Relaxed structures: Hf3N2O3

The amount of C in Hf3N2O3 was varied, by putting it in place of one N atom in cells of 32 and 16 atoms. In each cell the atoms and the lattice relaxed.

Hf3N2O3 (Cmcm), relaxed in PBEsol:
{"group": "Cmcm", "cell": {"a": 4.022, "b": 10.479, "c": 10.49}, "sites": [["Hf", "4c", 0, 0.1925, 0.25], ["Hf", "8f", 0, 0.1439, 0.5569], ["N", "8f", 0, 0.301, 0.0786], ["O", "4c", 0, 0.2473, 0.75], ["O", "8f", 0, 0.0436, 0.1164]]}

C substituting for N in Hf3N2O3 (Cmcm), 12.5% C, spin-polarized, relaxed in PBEsol:
32
Lattice="-2.0216 5.2328 0.0021 6.0685 5.2343 0.0072 -4.0517 -0.0074 -10.5034" pbc="T T T"
Hf -4.042 1.478 -9.898
Hf -2.026 6.755 -9.861
N -2.037 2.088 -9.675
N 0.013 7.284 -9.66
O -2.092 4.781 -9.259
O 0.057 9.992 -9.269
Hf -2.033 3.212 -7.869
O -2.024 7.822 -7.867
O 2.024 7.814 -7.861
Hf 0.009 8.437 -7.869
O -2.014 4.766 -6.47
O 2.015 4.767 -6.472
N -2.025 2.065 -6.077
N 0 7.301 -6.072
Hf -2.022 6.734 -5.853
Hf 2.019 6.731 -5.843
Hf -2.02 3.707 -4.653
Hf 2.016 3.718 -4.649
N -0.002 3.14 -4.439
N 2.02 8.386 -4.433
O -2.022 5.674 -4.035
O 2.014 5.684 -4.026
Hf 0.004 1.989 -2.644
O -2.009 2.62 -2.645
O 2 2.63 -2.647
Hf 2.015 7.275 -2.631
O 0.035 0.448 -1.22
O 1.991 5.74 -1.199
N -0.003 3.125 -0.83
C 2.01 8.473 -0.8
Hf 1.968 3.768 -0.585
Hf 4.085 8.95 -0.597

C substituting for N in Hf3N2O3 (Cmcm), 25% C, spin-polarized, relaxed in PBEsol:
16
Lattice="-4.042 0 0 -2.021 5.2505 0.0066 0 -0.0132 -10.5029" pbc="T T T"
Hf -4.042 1.493 -9.867
N -2.021 2.079 -9.679
O -2.021 4.781 -9.253
O -4.042 2.584 -7.868
Hf -2.021 3.22 -7.872
O -2.021 4.771 -6.468
N -2.021 2.068 -6.079
Hf -4.042 1.494 -5.853
Hf -2.021 3.714 -4.652
N -4.042 3.14 -4.446
O -4.042 0.435 -4.038
Hf -4.042 2.006 -2.642
O -2.021 2.612 -2.646
O -4.042 0.495 -1.204
C -4.042 3.237 -0.808
Hf -2.021 3.769 -0.597
